BaSrCa2Zn2N4 (Amm2)

This crystal was derived from SrCaZnN2 (I4mm) by replacing 50% of the Sr by Ba in an ordered pattern.

The geometry is from HSE06 (our DFT code, 420 eV cutoff) under symmetry constraints. Values from r2SCAN (our DFT code) and r2SCAN+SOC (our DFT code) follow a separate relaxation.

Computing times, on virtual CPUs of a shared AMD EPYC server
Method | k-points | One run
HSE06 (our DFT code) | 5×5×5 | 95 s on 2 CPUs
r2SCAN (our DFT code) | 5×5×5 | 67 s on 1 CPU
r2SCAN+SOC (our DFT code) | 5×5×5 | 2 min on 1 CPU
mTASK (VASP) | 5×5×5 | not given
HISS (our DFT code) | 3×3×3 | 71 s on 1 CPU
One run is the wall time to compute the 10-atom cell from scratch, at fixed geometry with those k-points, plus any analysis of its bands, orbitals and charges, which differs between methods. Semilocal runs correct the energies, forces and stresses of HISS (our DFT code) for a coarse k-mesh, and a single run's time leaves them out.

data_BaSrCa2Zn2N4
_symmetry_space_group_name_H-M 'Amm2'
_symmetry_Int_Tables_number 38
_cell_length_a 5.426
_cell_length_b 5.434
_cell_length_c 12.709
_cell_angle_alpha 90
_cell_angle_beta 90
_cell_angle_gamma 90
loop_
_atom_site_label
_atom_site_fract_x
_atom_site_fract_y
_atom_site_fract_z
N1 0 0 0.5103
N2 0.5 0 0.0169
N3 0 0 0.7969
N4 0.5 0 0.3047
Ca1 0.5 0 0.8245
Ca2 0 0 0.3236
Zn1 0 0 0.6541
Zn2 0.5 0 0.1609
Ba1 0 0 0.0005
Sr1 0.5 0 0.4989

Property | HSE06 | r2SCAN | r2SCAN+SOC
Band gap (eV) | 1.38 | 0.86 | 0.82
Formation energy (eV/atom) | −0.486 | −0.677 | −0.678
Volume per atom (Å³) | 18.74 | 18.68 | 18.68
Bulk modulus (GPa) | 70 | 71 | n/a
Harmonic-mean electron mass (m_e) | 0.354 | 0.385 | 0.386
Harmonic-mean hole mass (m_e) | 0.68 | 0.73 | n/a

In HSE06 the gap is direct in this ordered cell. Local-orbital LDA in the program SIESTA disagrees on the formation energy, giving −0.999 eV/atom. The hybrid HISS in our DFT code disagrees on the band gap, giving 1.91 eV.

At 0 K, PBEsol in our DFT code finds no imaginary vibration at the zone centre, though the machine-learned potential SevenNet-0 finds it unstable, with imaginary vibration at the zone centre (down to 25i cm⁻¹). Its HSE06 energy of mixing from SrCaZnN2 and BaCaZnN2 in the I4mm structure is +12 meV/atom.